Relaxed structures: Mn3Ge

In Mn3Ge, one Ge atom in 8 was replaced by Pt or Au. All runs used one cell of 32 atoms, in which the atoms and the lattice relaxed.

Pt substituting for Ge in Mn3Ge (Pm-3m), 1 in 8, spin-polarized, relaxed in PBEsol (Quantum ESPRESSO):
{"group": "Pm-3m", "cell": {"a": 7.18}, "sites": [["Ge", "1b", 0.5, 0.5, 0.5], ["Ge", "3c", 0, 0.5, 0.5], ["Ge", "3d", 0, 0, 0.5], ["Mn", "12i", 0, 0.2502, 0.2502], ["Mn", "12j", 0.2492, 0.2492, 0.5], ["Pt", "1a", 0, 0, 0]]}

Pt substituting for Ge in Mn3Ge (Pm-3m), 1 in 8, spin-polarized, relaxed in r2SCAN (our DFT code) (doubtful):
{"group": "Pm-3m", "cell": {"a": 7.635}, "sites": [["Ge", "1b", 0.5, 0.5, 0.5], ["Ge", "3c", 0, 0.5, 0.5], ["Ge", "3d", 0, 0, 0.5], ["Mn", "12i", 0, 0.2511, 0.2511], ["Mn", "12j", 0.2506, 0.2506, 0.5], ["Pt", "1a", 0, 0, 0]]}

Au substituting for Ge in Mn3Ge (Pm-3m), 1 in 8, spin-polarized, relaxed in PBEsol (Quantum ESPRESSO):
{"group": "Pm-3m", "cell": {"a": 7.193}, "sites": [["Au", "1a", 0, 0, 0], ["Ge", "1b", 0.5, 0.5, 0.5], ["Ge", "3c", 0, 0.5, 0.5], ["Ge", "3d", 0, 0, 0.5], ["Mn", "12i", 0, 0.2527, 0.2527], ["Mn", "12j", 0.2502, 0.2502, 0.5]]}

Au substituting for Ge in Mn3Ge (Pm-3m), 1 in 8, spin-polarized, relaxed in r2SCAN (our DFT code) (doubtful):
{"group": "Pm-3m", "cell": {"a": 7.638}, "sites": [["Au", "1a", 0, 0, 0], ["Ge", "1b", 0.5, 0.5, 0.5], ["Ge", "3c", 0, 0.5, 0.5], ["Ge", "3d", 0, 0, 0.5], ["Mn", "12i", 0, 0.2533, 0.2533], ["Mn", "12j", 0.251, 0.251, 0.5]]}
